Relaxed structures: NiTe

In strained NiTe, one Ni atom in 16 was replaced by Co, Cu or Ga. All runs used one cell of 32 atoms, in which the atoms and the lattice normal to the strained plane relaxed.

NiTe (P63/mmc), under +0.5% of biaxial strain in the (0001) plane, relaxed in PBEsol:
{"group": "P6_3/mmc", "cell": {"a": 3.993, "c": 5.161}, "sites": [["Ni", "2a", 0, 0, 0], ["Te", "2c", "1/3", "2/3", 0.25]]}

Co substituting for Ni in NiTe (P63/mmc), under +0.5% of biaxial strain in the (0001) plane, 1 in 16, relaxed in PBEsol:
{"group": "P-3m1", "cell": {"a": 7.986, "c": 10.306}, "sites": [["Co", "1a", 0, 0, 0], ["Ni", "1b", 0, 0, 0.5], ["Ni", "2c", 0, 0, 0.2529], ["Ni", "3e", 0, 0.5, 0], ["Ni", "3f", 0, 0.5, 0.5], ["Ni", "6i", 0.0018, 0.5009, 0.7509], ["Te", "2d", "1/3", "2/3", 0.3729], ["Te", "2d", "1/3", "2/3", 0.8763], ["Te", "6i", 0.1644, 0.3288, 0.1235], ["Te", "6i", 0.1669, 0.3338, 0.6244]]}

Cu substituting for Ni in NiTe (P63/mmc), under +0.5% of biaxial strain in the (0001) plane, 1 in 16, relaxed in PBEsol:
{"group": "P-3m1", "cell": {"a": 7.986, "c": 10.359}, "sites": [["Cu", "1a", 0, 0, 0], ["Ni", "1b", 0, 0, 0.5], ["Ni", "2c", 0, 0, 0.2462], ["Ni", "3e", 0, 0.5, 0], ["Ni", "3f", 0, 0.5, 0.5], ["Ni", "6i", 0.0013, 0.5006, 0.2514], ["Te", "2d", "1/3", "2/3", 0.3805], ["Te", "2d", "1/3", "2/3", 0.8744], ["Te", "6i", 0.1663, 0.3325, 0.626], ["Te", "6i", 0.1702, 0.3405, 0.1281]]}

Ga substituting for Ni in NiTe (P63/mmc), under +0.5% of biaxial strain in the (0001) plane, 1 in 16, relaxed in PBEsol:
{"group": "P-3m1", "cell": {"a": 7.986, "c": 10.421}, "sites": [["Ga", "1a", 0, 0, 0], ["Ni", "1b", 0, 0, 0.5], ["Ni", "2c", 0, 0, 0.2393], ["Ni", "3e", 0, 0.5, 0], ["Ni", "3f", 0, 0.5, 0.5], ["Ni", "6i", 0.0017, 0.5009, 0.7469], ["Te", "2d", "1/3", "2/3", 0.3861], ["Te", "2d", "1/3", "2/3", 0.8728], ["Te", "6i", 0.1656, 0.3312, 0.6258], ["Te", "6i", 0.1753, 0.3506, 0.1314]]}
